Relaxed structures: PbGeS3

Sheets with different numbers of (100) layers were taken from layered PbGeS3, stacked as in the bulk. Indices refer to the conventional cell of the ordered crystal (P21/c). Each sheet stands free in vacuum, and its atoms and in-plane lattice relaxed.

A sheet of PbGeS3 (P21/c), 1 layer, relaxed in rev-vdW-DF2 (Quantum ESPRESSO):
20
Lattice="10.3508 0 0 0 6.8761 0 0 0 20.2078" pbc="T T F"
S 7.43 2.068 6.447
S 8.096 5.506 6.447
Ge 7.348 0.267 7.815
Ge 8.178 3.705 7.815
S 10.286 3.332 8.462
S 5.24 6.77 8.462
Pb 4.402 2.623 9.179
Pb 0.774 6.061 9.179
S 8.513 0.248 9.707
S 7.014 3.686 9.707
S 1.838 1.647 10.5
S 3.337 5.085 10.5
Pb 9.577 2.71 11.029
Pb 5.949 6.148 11.029
S 5.111 2 11.746
S 0.065 5.438 11.746
Ge 3.003 1.628 12.393
Ge 2.173 5.066 12.393
S 2.255 3.264 13.761
S 2.921 6.702 13.761
